Relaxed structures: MgZn2S2Se

One point defect at a time was put into MgZn2S2Se: Mg vacancy (next to 4 S); Zn vacancy (site 2 of 4). The perfect cell has 48 atoms. Its lattice was held, and the atoms relaxed.

MgZn2S2Se (P3m1), relaxed in r2SCAN+D3(BJ):
{"group": "P3m1", "cell": {"a": 3.909, "c": 19.315}, "sites": [["Mg", "1b", "1/3", "2/3", 0.666], ["Mg", "1c", "2/3", "1/3", 0.1666], ["S", "1a", 0, 0, 0.3674], ["S", "1a", 0, 0, 0.8818], ["S", "1b", "1/3", "2/3", 0.21], ["S", "1c", "2/3", "1/3", 0.0403], ["Se", "1b", "1/3", "2/3", 0.5336], ["Se", "1c", "2/3", "1/3", 0.719], ["Zn", "1a", 0, 0, 0.0022], ["Zn", "1a", 0, 0, 0.4875], ["Zn", "1b", "1/3", "2/3", 0.3304], ["Zn", "1c", "2/3", "1/3", 0.8452]]}

A neutral Mg vacancy (next to 4 S) in MgZn2S2Se (P3m1), 48-atom cell, spin-polarized, relaxed in r2SCAN:
{"group": "P3m1", "cell": {"a": 7.862, "c": 19.413}, "sites": [["Mg", "1a", 0, 0, 0.6668], ["Mg", "3d", 0.3311, 0.1656, 0.1659], ["Mg", "3d", 0.5002, 0.0003, 0.6669], ["S", "1a", 0, 0, 0.2103], ["S", "1b", "1/3", "2/3", 0.0396], ["S", "1c", "2/3", "1/3", 0.3672], ["S", "1c", "2/3", "1/3", 0.8821], ["S", "3d", 0.1669, 0.3338, 0.8822], ["S", "3d", 0.1669, 0.3338, 0.3675], ["S", "3d", 0.3327, 0.1663, 0.0395], ["S", "3d", 0.5009, 0.0019, 0.2096], ["Se", "1a", 0, 0, 0.5338], ["Se", "1b", "1/3", "2/3", 0.7192], ["Se", "3d", 0.3331, 0.1665, 0.7197], ["Se", "3d", 0.5001, 0.0003, 0.5339], ["Zn", "1a", 0, 0, 0.3297], ["Zn", "1b", "1/3", "2/3", 0.8461], ["Zn", "1c", "2/3", "1/3", 0.0034], ["Zn", "1c", "2/3", "1/3", 0.4861], ["Zn", "3d", 0.0012, 0.5006, 0.3274], ["Zn", "3d", 0.1668, 0.3336, 0.4865], ["Zn", "3d", 0.1689, 0.3377, 0.0041], ["Zn", "3d", 0.3334, 0.1667, 0.8467]]}

A neutral Mg vacancy (next to 4 S) in MgZn2S2Se (P3m1), 48-atom cell, spin-polarized, relaxed in PBEsol:
{"group": "P3m1", "cell": {"a": 7.816, "c": 19.36}, "sites": [["Mg", "1a", 0, 0, 0.6661], ["Mg", "3d", 0.3348, 0.1674, 0.1673], ["Mg", "3d", 0.5002, 0.0004, 0.6661], ["S", "1a", 0, 0, 0.2106], ["S", "1b", "1/3", "2/3", 0.0409], ["S", "1c", "2/3", "1/3", 0.3653], ["S", "1c", "2/3", "1/3", 0.883], ["S", "3d", 0.0108, 0.5054, 0.2084], ["S", "3d", 0.1669, 0.3337, 0.8831], ["S", "3d", 0.167, 0.3341, 0.3668], ["S", "3d", 0.3326, 0.1663, 0.0398], ["Se", "1a", 0, 0, 0.5329], ["Se", "1b", "1/3", "2/3", 0.7207], ["Se", "3d", 0.3331, 0.1665, 0.7212], ["Se", "3d", 0.5004, 0.0009, 0.5328], ["Zn", "1a", 0, 0, 0.3292], ["Zn", "1b", "1/3", "2/3", 0.8478], ["Zn", "1c", "2/3", "1/3", 0.0045], ["Zn", "1c", "2/3", "1/3", 0.4838], ["Zn", "3d", 0.0016, 0.5008, 0.3254], ["Zn", "3d", 0.1669, 0.3337, 0.4851], ["Zn", "3d", 0.1695, 0.339, 0.0053], ["Zn", "3d", 0.3333, 0.1666, 0.8483]]}

A neutral Mg vacancy (next to 4 S) in MgZn2S2Se (P3m1), 48-atom cell, spin-polarized, relaxed in r2SCAN+D3(BJ):
{"group": "P3m1", "cell": {"a": 7.819, "c": 19.315}, "sites": [["Mg", "1a", 0, 0, 0.6666], ["Mg", "3d", 0.332, 0.166, 0.1662], ["Mg", "3d", 0.5003, 0.0007, 0.6667], ["S", "1a", 0, 0, 0.2103], ["S", "1b", "1/3", "2/3", 0.0414], ["S", "1c", "2/3", "1/3", 0.366], ["S", "1c", "2/3", "1/3", 0.8823], ["S", "3d", 0.0039, 0.5019, 0.2085], ["S", "3d", 0.167, 0.334, 0.3673], ["S", "3d", 0.1671, 0.3342, 0.8826], ["S", "3d", 0.3327, 0.1663, 0.0397], ["Se", "1a", 0, 0, 0.5338], ["Se", "1b", "1/3", "2/3", 0.7193], ["Se", "3d", 0.3329, 0.1665, 0.72], ["Se", "3d", 0.5004, 0.0008, 0.5338], ["Zn", "1a", 0, 0, 0.3297], ["Zn", "1b", "1/3", "2/3", 0.8462], ["Zn", "1c", "2/3", "1/3", 0.0037], ["Zn", "1c", "2/3", "1/3", 0.4852], ["Zn", "3d", 0.002, 0.501, 0.3265], ["Zn", "3d", 0.1669, 0.3338, 0.4864], ["Zn", "3d", 0.1693, 0.3386, 0.0048], ["Zn", "3d", 0.3333, 0.1666, 0.8472]]}

A neutral Zn vacancy (site 2 of 4) in MgZn2S2Se (P3m1), 48-atom cell, relaxed in r2SCAN:
{"group": "P3m1", "cell": {"a": 7.862, "c": 19.413}, "sites": [["Mg", "1a", 0, 0, 0.1649], ["Mg", "1c", "2/3", "1/3", 0.6671], ["Mg", "3d", 0.0004, 0.5002, 0.1659], ["Mg", "3d", 0.1591, 0.3183, 0.6678], ["S", "1a", 0, 0, 0.0387], ["S", "1b", "1/3", "2/3", 0.3679], ["S", "1b", "1/3", "2/3", 0.8804], ["S", "1c", "2/3", "1/3", 0.2097], ["S", "3d", 0.0008, 0.5004, 0.04], ["S", "3d", 0.1664, 0.3329, 0.2099], ["S", "3d", 0.3334, 0.1667, 0.3674], ["S", "3d", 0.3433, 0.1716, 0.8813], ["Se", "1a", 0, 0, 0.7325], ["Se", "1c", "2/3", "1/3", 0.5336], ["Se", "3d", 0.0025, 0.5013, 0.7185], ["Se", "3d", 0.1663, 0.3326, 0.5341], ["Zn", "1b", "1/3", "2/3", 0.001], ["Zn", "1b", "1/3", "2/3", 0.4879], ["Zn", "1c", "2/3", "1/3", 0.3295], ["Zn", "3d", 0.1667, 0.3335, 0.3297], ["Zn", "3d", 0.3329, 0.1665, 0.4869], ["Zn", "3d", 0.3346, 0.1673, 0.9994], ["Zn", "3d", 0.5023, 0.0046, 0.846]]}

A neutral Zn vacancy (site 2 of 4) in MgZn2S2Se (P3m1), 48-atom cell, relaxed in PBEsol:
{"group": "P3m1", "cell": {"a": 7.816, "c": 19.36}, "sites": [["Mg", "1a", 0, 0, 0.1645], ["Mg", "1c", "2/3", "1/3", 0.6669], ["Mg", "3d", 0.0004, 0.5002, 0.1651], ["Mg", "3d", 0.1574, 0.3149, 0.668], ["S", "1a", 0, 0, 0.0381], ["S", "1b", "1/3", "2/3", 0.3682], ["S", "1b", "1/3", "2/3", 0.8803], ["S", "1c", "2/3", "1/3", 0.2101], ["S", "3d", 0.0005, 0.5002, 0.0389], ["S", "3d", 0.1665, 0.3331, 0.2104], ["S", "3d", 0.3334, 0.1667, 0.3671], ["S", "3d", 0.3391, 0.1695, 0.8806], ["Se", "1a", 0, 0, 0.7375], ["Se", "1c", "2/3", "1/3", 0.5331], ["Se", "3d", 0.0034, 0.5017, 0.7198], ["Se", "3d", 0.166, 0.3321, 0.534], ["Zn", "1b", "1/3", "2/3", 0.0006], ["Zn", "1b", "1/3", "2/3", 0.4879], ["Zn", "1c", "2/3", "1/3", 0.3295], ["Zn", "3d", 0.1669, 0.3337, 0.3298], ["Zn", "3d", 0.3329, 0.1665, 0.4863], ["Zn", "3d", 0.3341, 0.167, 0.9987], ["Zn", "3d", 0.5029, 0.0058, 0.8472]]}

A neutral Zn vacancy (site 2 of 4) in MgZn2S2Se (P3m1), 48-atom cell, relaxed in r2SCAN+D3(BJ):
{"group": "P3m1", "cell": {"a": 7.819, "c": 19.315}, "sites": [["Mg", "1a", 0, 0, 0.165], ["Mg", "1c", "2/3", "1/3", 0.6668], ["Mg", "3d", 0.0003, 0.5002, 0.1656], ["Mg", "3d", 0.1584, 0.3168, 0.6681], ["S", "1a", 0, 0, 0.0388], ["S", "1b", "1/3", "2/3", 0.3683], ["S", "1b", "1/3", "2/3", 0.8802], ["S", "1c", "2/3", "1/3", 0.2096], ["S", "3d", 0.0005, 0.5003, 0.0397], ["S", "3d", 0.1666, 0.3331, 0.2098], ["S", "3d", 0.3334, 0.1667, 0.3673], ["S", "3d", 0.3401, 0.1701, 0.8807], ["Se", "1a", 0, 0, 0.7346], ["Se", "1c", "2/3", "1/3", 0.5336], ["Se", "3d", 0.0027, 0.5013, 0.7185], ["Se", "3d", 0.1661, 0.3323, 0.5346], ["Zn", "1b", "1/3", "2/3", 0.0009], ["Zn", "1b", "1/3", "2/3", 0.4884], ["Zn", "1c", "2/3", "1/3", 0.3295], ["Zn", "3d", 0.1669, 0.3337, 0.3298], ["Zn", "3d", 0.3328, 0.1664, 0.4869], ["Zn", "3d", 0.3339, 0.167, 0.9991], ["Zn", "3d", 0.5025, 0.005, 0.8461]]}
